Crystal record: Ba2SrLa4O9 (R3)

This crystal was modelled from Ba3La4O9 (R3) by replacing 33.3% of the Ba by Sr in an ordered pattern.

Method
Structure relaxed by HSE06 in the program VASP. Relaxed separately: r2SCAN (VASP) and the machine-learned potential MACE-MPA-0.

Computing times, on virtual CPUs of a shared Intel Xeon server
Method | k-points | One run
HSE06 (VASP) | 2×2×2 | 4.6 min on 12 CPUs
r2SCAN (VASP) | 5×5×5 | 5.4 min on 12 CPUs
MACE-MPA-0 | n/a | under 1 s on 1 CPU
One run is the wall time to compute the 16-atom cell from scratch, at fixed geometry with those k-points, plus any analysis of its bands, orbitals and charges, which differs between methods. Semilocal runs correct the energies, forces and stresses of HSE06 (VASP) for a coarse k-mesh, and a single run's time leaves them out.

The HSE06 k-mesh is coarse, which can put its gap about 0.1 eV off.

Structure
The crystal is trigonal (R3). Its primitive cell in POSCAR format:
Ba2SrLa4O9
1.0
3.1443 5.4461 0
-3.1443 5.4461 0
0 -3.6308 8.9579
O Sr Ba La
9 1 2 4
Direct
0.6064 0.3451 0.9006
0.3451 0.9491 0.9006
0.9491 0.6064 0.9006
0.4108 0.8159 0.2341
0.8159 0.0075 0.2341
0.0075 0.4108 0.2341
0.2578 0.8628 0.5634
0.8628 0.4428 0.5634
0.4428 0.2578 0.5634
0.0036 0.0036 0.0108
0.8296 0.8296 0.4887
0.4254 0.4254 0.2761
0.694 0.694 0.0821
0.5678 0.5678 0.7033
0.262 0.262 0.786
0.131 0.131 0.3929

Sr has 6 O at 2.53 to 2.77 Å; La has 6 O at 2.32 to 2.73 Å.

Properties
Property | HSE06 | r2SCAN | MACE-MPA-0
Band gap (eV) | 4.54 | 3.48 | n/a
Formation energy (eV/atom) | −3.193 | −3.366 | −3.213
Volume per atom (Å³) | 19.17 | 19.27 | 19.61
Bulk modulus (GPa) | n/a | n/a | 86
Harmonic-mean electron mass (m_e) | n/a | 0.620 | n/a

In HSE06 the gap is direct; the valence edge is mainly O p.

Stability
At 0 K, MACE-MPA-0 finds no imaginary vibration in a supercell of 64 atoms.